Crystal record: V2SiGe (Pmm2)

V2SiGe was built from Mo2SiGe (Pmm2; itself made from TiSi by substitution) by replacing Mo by V.

How was it computed?
We optimised the atoms and lattice with plane-wave PBE in Quantum ESPRESSO, keeping the symmetry. For comparison we relaxed it with the machine-learned potential MACE-MPA-0.

Computing times, on virtual CPUs of a shared server
Method | k-points | One run
PBE (Quantum ESPRESSO) | 12×11×7 | 1.7 min on 2 CPUs
MACE-MPA-0 | n/a | under 1 s on 1 CPU
One run is the wall time to compute the 4-atom cell from scratch, at fixed geometry with those k-points, plus any analysis of its bands, orbitals and charges, which differs between methods.

The cell's proportions changed by 26% as it relaxed. The density of states is a broadened average over interpolated bands, and can be 20% or more from the value at the Fermi level itself. The Fermi velocity is from interpolated bands, which at times puts it 10 to 20% too low.

Where are the atoms?
The crystal is orthorhombic (Pmm2). Its primitive cell in POSCAR format:
V2SiGe
1.0
2.7685 0 0
0 3.9151 0
0 0 5.1328
Si Ge V
1 1 2
Direct
0 0.5 0.6381
0.5 0.5 0.1389
0 0 0.9577
0.5 0 0.4683

What is known of its stability?
At 0 K, MACE-MPA-0 finds it unstable, with imaginary vibration in a supercell of 64 atoms (down to 67i cm⁻¹).

What does the calculation predict?
Formation energy (eV/atom): PBE gives −0.239, MACE-MPA-0 gives −0.204
Volume per atom (Å³): PBE gives 13.91, MACE-MPA-0 gives 13.90
Bulk modulus (GPa): MACE-MPA-0 gives 146
Density of states at E_F (states/eV per atom): PBE gives 0.65
Mean Fermi velocity (10⁵ m/s): PBE gives 3.6

It has no band gap in PBE, and the states at the Fermi level are mainly V d.